Relaxed structures: TaCu

Films of TaCu with (10-10) faces were cut to different thicknesses. Each has the bulk's composition, and bare surfaces. Indices refer to the conventional cell of the ordered crystal (R-3m). On the cubic axes of the simpler crystal in which Ta and Cu aren't told apart, (10-10) is of the type {211}. The in-plane lattice was held at the bulk's, and all atoms relaxed.

The (10-10) surface of TaCu (R-3m), 4.0 Å film, relaxed in PBEsol (VASP):
10
Lattice="13.691 0 0 0 2.7603 0 0 0 16.1874" pbc="T T F"
Cu 11.447 1.38 6.714
Ta 4.497 1.38 6.793
Ta 9.132 0 7.244
Cu 2.218 0 7.398
Ta 0 1.38 8.094
Cu 6.846 1.38 8.094
Cu 11.473 0 8.789
Ta 4.559 0 8.943
Ta 9.194 1.38 9.395
Cu 2.244 1.38 9.474

The (10-10) surface of TaCu (R-3m), 4.8 Å film, relaxed in PBEsol (VASP):
12
Lattice="13.691 0 0 0 2.7603 0 0 0 16.9842" pbc="T T F"
Cu 11.049 1.38 6.515
Ta 4.458 1.38 7.283
Cu 2.192 0 7.446
Ta 8.92 0 7.401
Ta 13.599 1.38 7.485
Cu 6.801 1.38 8.377
Cu 11.453 0 8.607
Ta 4.656 0 9.499
Cu 2.372 1.38 9.538
Ta 9.335 1.38 9.583
Ta 0.106 0 9.702
Cu 7.206 0 10.469

The (10-10) surface of TaCu (R-3m), 5.6 Å film, relaxed in PBEsol (VASP):
14
Lattice="13.691 0 0 0 2.7603 0 0 0 17.7811" pbc="T T F"
Ta 4.065 1.38 6.652
Cu 10.981 1.38 6.808
Cu 6.583 1.38 7.697
Ta 13.506 1.38 7.732
Cu 2.074 0 7.801
Ta 8.917 0 7.792
Ta 4.564 0 8.891
Cu 11.409 0 8.891
Ta 0.211 0 9.989
Cu 7.054 0 9.98
Ta 9.312 1.38 10.049
Cu 2.544 1.38 10.085
Cu 11.837 1.38 10.973
Ta 5.062 1.38 11.129

The (10-10) surface of TaCu (R-3m), 6.4 Å film, relaxed in PBEsol (VASP):
16
Lattice="13.691 0 0 0 2.7603 0 0 0 18.5779" pbc="T T F"
Cu 6.301 1.38 6.395
Ta 3.752 1.38 6.89
Cu 10.592 1.38 7.131
Ta 8.325 0 7.508
Cu 1.631 0 7.755
Ta 13.048 1.38 8.308
Ta 5.538 0 8.668
Cu 10.645 0 9.171
Cu 3.046 1.38 9.407
Ta 8.153 1.38 9.91
Ta 0.643 0 10.27
Cu 12.06 1.38 10.822
Ta 5.366 1.38 11.07
Cu 3.099 0 11.447
Ta 9.939 0 11.688
Cu 7.39 0 12.183
